Relaxed structures: WNbAl10

A uniaxial stress strained WNbAl10 along [0001]. Positive strain is tensile. The atoms and the rest of the lattice relaxed, so that the only stress is the imposed one.

WNbAl10 (P312), -1% uniaxial strain along [0001], relaxed in PBEsol (GPAW):
{"group": "P312", "cell": {"a": 4.931, "c": 8.843}, "sites": [["Al", "1a", 0, 0, 0], ["Al", "1b", 0, 0, 0.5], ["Al", "1d", "1/3", "2/3", 0.5], ["Al", "1e", "2/3", "1/3", 0], ["Al", "6l", 0.3386, 0.0053, 0.2514], ["Nb", "1c", "1/3", "2/3", 0], ["W", "1f", "2/3", "1/3", 0.5]]}

WNbAl10 (P312), -2% uniaxial strain along [0001], relaxed in PBEsol (GPAW):
{"group": "P312", "cell": {"a": 4.944, "c": 8.754}, "sites": [["Al", "1a", 0, 0, 0], ["Al", "1b", 0, 0, 0.5], ["Al", "1d", "1/3", "2/3", 0.5], ["Al", "1e", "2/3", "1/3", 0], ["Al", "6l", 0.3391, 0.0055, 0.2513], ["Nb", "1c", "1/3", "2/3", 0], ["W", "1f", "2/3", "1/3", 0.5]]}

WNbAl10 (P312), -3% uniaxial strain along [0001], relaxed in PBEsol (GPAW):
{"group": "P312", "cell": {"a": 4.958, "c": 8.665}, "sites": [["Al", "1a", 0, 0, 0], ["Al", "1b", 0, 0, 0.5], ["Al", "1d", "1/3", "2/3", 0.5], ["Al", "1e", "2/3", "1/3", 0], ["Al", "6l", 0.3396, 0.0057, 0.2512], ["Nb", "1c", "1/3", "2/3", 0], ["W", "1f", "2/3", "1/3", 0.5]]}

WNbAl10 (P312), -3% uniaxial strain along [0001], other dimensions held, relaxed in PBEsol (GPAW):
{"group": "P312", "cell": {"a": 4.92, "c": 8.665}, "sites": [["Al", "1a", 0, 0, 0], ["Al", "1b", 0, 0, 0.5], ["Al", "1d", "1/3", "2/3", 0.5], ["Al", "1e", "2/3", "1/3", 0], ["Al", "6l", 0.3386, 0.0055, 0.2511], ["Nb", "1c", "1/3", "2/3", 0], ["W", "1f", "2/3", "1/3", 0.5]]}
